Relaxed structures: Zr2S

In Zr2S, a fraction x of the Zr atoms was replaced by Hf. Every composition used one cell of 12 atoms with 8 of these sites, and the atoms and the lattice relaxed.

Zr2S (P-3m1), relaxed in optPBE-vdW (VASP):
{"group": "P-3m1", "cell": {"a": 3.531, "c": 5.709}, "sites": [["S", "1a", 0, 0, 0], ["Zr", "2d", "1/3", "2/3", 0.2853]]}

Hf3Zr5S4 (Cm), relaxed in PBEsol (our DFT code):
{"group": "Cm", "cell": {"a": 12.069, "b": 6.962, "c": 5.524, "beta": 90.06}, "sites": [["Hf", "2a", 0.1668, 0.5, 0.2795], ["Hf", "2a", 0.3332, 0.5, 0.7187], ["Hf", "2a", 0.3333, 0, 0.7227], ["S", "2a", 0.4987, 0.5, 0.9992], ["S", "2a", 0.5, 0, 0.0011], ["S", "4b", 0.2507, 0.2521, 0.9992], ["Zr", "2a", 0.1668, 0, 0.2759], ["Zr", "4b", 0.0832, 0.2502, 0.7222], ["Zr", "4b", 0.4166, 0.2501, 0.28]]}

Hf3Zr5S4 (Cm), relaxed in optPBE-vdW (VASP):
{"group": "Cm", "cell": {"a": 12.099, "b": 6.979, "c": 5.738, "beta": 90.04}, "sites": [["Hf", "2a", 0.1667, 0.5, 0.292], ["Hf", "2a", 0.3333, 0, 0.7101], ["Hf", "2a", 0.3333, 0.5, 0.7067], ["S", "2a", 0.4985, 0.5, 0.9991], ["S", "2a", 0.5, 0, 0.0008], ["S", "4b", 0.2508, 0.2524, 0.9991], ["Zr", "2a", 0.1668, 0, 0.2886], ["Zr", "4b", 0.0834, 0.2501, 0.71], ["Zr", "4b", 0.4166, 0.2499, 0.2922]]}

Hf3Zr5S4 (Cm), relaxed in HSE06 (our DFT code):
{"group": "Cm", "cell": {"a": 12.042, "b": 6.949, "c": 5.662, "beta": 90.03}, "sites": [["Hf", "2a", 0.1666, 0.5, 0.2873], ["Hf", "2a", 0.3333, 0, 0.7144], ["Hf", "2a", 0.3334, 0.5, 0.7119], ["S", "2a", 0.4988, 0.5, 0.9995], ["S", "2a", 0.5, 0, 0.0006], ["S", "4b", 0.2506, 0.252, 0.9995], ["Zr", "2a", 0.1666, 0, 0.2835], ["Zr", "4b", 0.0833, 0.25, 0.7155], ["Zr", "4b", 0.4167, 0.25, 0.2863]]}

Hf5Zr3S4 (Cm), relaxed in r2SCAN (our DFT code):
{"group": "Cm", "cell": {"a": 12.0, "b": 6.924, "c": 5.685, "beta": 90.04}, "sites": [["Hf", "2a", 0.3334, 0, 0.7074], ["Hf", "4b", 0.0832, 0.25, 0.7111], ["Hf", "4b", 0.4168, 0.2499, 0.2911], ["S", "2a", 0, 0, 0.0008], ["S", "2a", 0.4984, 0, 0.999], ["S", "4b", 0.2508, 0.2477, 0.999], ["Zr", "2a", 0.1666, 0.5, 0.2881], ["Zr", "2a", 0.1666, 0, 0.2919], ["Zr", "2a", 0.3334, 0.5, 0.7102]]}

Hf5Zr3S4 (Cm), relaxed in PBEsol (our DFT code):
{"group": "Cm", "cell": {"a": 11.99, "b": 6.917, "c": 5.532, "beta": 90.05}, "sites": [["Hf", "2a", 0.3333, 0, 0.7155], ["Hf", "4b", 0.0833, 0.25, 0.7194], ["Hf", "4b", 0.4167, 0.2499, 0.2828], ["S", "2a", 0, 0, 0.0009], ["S", "2a", 0.4985, 0, 0.9993], ["S", "4b", 0.2507, 0.2479, 0.9992], ["Zr", "2a", 0.1667, 0.5, 0.2792], ["Zr", "2a", 0.1667, 0, 0.2831], ["Zr", "2a", 0.3333, 0.5, 0.7191]]}

Hf5Zr3S4 (Cm), relaxed in optPBE-vdW (VASP):
{"group": "Cm", "cell": {"a": 12.02, "b": 6.934, "c": 5.746, "beta": 90.04}, "sites": [["Hf", "2a", 0.3333, 0, 0.7041], ["Hf", "4b", 0.0833, 0.2501, 0.7072], ["Hf", "4b", 0.4167, 0.2501, 0.2948], ["S", "2a", 0, 0, 0.0006], ["S", "2a", 0.4984, 0, 0.9992], ["S", "4b", 0.2508, 0.2478, 0.9992], ["Zr", "2a", 0.1666, 0.5, 0.2915], ["Zr", "2a", 0.1666, 0, 0.2947], ["Zr", "2a", 0.3333, 0.5, 0.7074]]}

Hf5Zr3S4 (Cm), relaxed in HSE06 (our DFT code):
{"group": "Cm", "cell": {"a": 11.965, "b": 6.905, "c": 5.684, "beta": 90.02}, "sites": [["Hf", "2a", 0.3332, 0, 0.7085], ["Hf", "4b", 0.0834, 0.25, 0.7109], ["Hf", "4b", 0.4166, 0.2502, 0.2909], ["S", "2a", 0, 0, 0.0004], ["S", "2a", 0.4987, 0, 0.9996], ["S", "4b", 0.2506, 0.2482, 0.9995], ["Zr", "2a", 0.1667, 0, 0.2898], ["Zr", "2a", 0.1667, 0.5, 0.2872], ["Zr", "2a", 0.3333, 0.5, 0.712]]}

Hf5Zr3S4 (Cm), relaxed in HSE12s (our DFT code):
{"group": "Cm", "cell": {"a": 11.974, "b": 6.911, "c": 5.676, "beta": 90.02}, "sites": [["Hf", "2a", 0.3332, 0, 0.7101], ["Hf", "4b", 0.0834, 0.25, 0.7125], ["Hf", "4b", 0.4166, 0.2501, 0.2892], ["S", "2a", 0, 0, 0.0005], ["S", "2a", 0.4987, 0, 0.9996], ["S", "4b", 0.2506, 0.2483, 0.9995], ["Zr", "2a", 0.1667, 0, 0.2882], ["Zr", "2a", 0.1667, 0.5, 0.2856], ["Zr", "2a", 0.3333, 0.5, 0.7136]]}

Hf3ZrS2 (P-3m1), relaxed in PBEsol (our DFT code):
{"group": "P-3m1", "cell": {"a": 6.896, "c": 5.539}, "sites": [["Hf", "6i", 0.1666, 0.3333, 0.7165], ["S", "1a", 0, 0, 0], ["S", "3e", 0, 0.5, 0], ["Zr", "2d", "1/3", "2/3", 0.2837]]}

Hf3ZrS2 (P-3m1), relaxed in optPBE-vdW (VASP):
{"group": "P-3m1", "cell": {"a": 6.916, "c": 5.748}, "sites": [["Hf", "6i", 0.1666, 0.3333, 0.705], ["S", "1a", 0, 0, 0], ["S", "3e", 0, 0.5, 0], ["Zr", "2d", "1/3", "2/3", 0.2948]]}

Hf3ZrS2 (P-3m1), relaxed in HSE06 (our DFT code):
{"group": "P-3m1", "cell": {"a": 6.888, "c": 5.691}, "sites": [["Hf", "6i", 0.1667, 0.3335, 0.7086], ["S", "1a", 0, 0, 0], ["S", "3e", 0, 0.5, 0], ["Zr", "2d", "1/3", "2/3", 0.2902]]}

Hf2S (P-3m1), relaxed in optPBE-vdW (VASP):
{"group": "P-3m1", "cell": {"a": 3.438, "c": 5.751}, "sites": [["Hf", "2d", "1/3", "2/3", 0.703], ["S", "1a", 0, 0, 0]]}

Hf2S (P-3m1), relaxed in HSE12s (our DFT code):
{"group": "P-3m1", "cell": {"a": 3.429, "c": 5.693}, "sites": [["Hf", "2d", "1/3", "2/3", 0.292], ["S", "1a", 0, 0, 0]]}
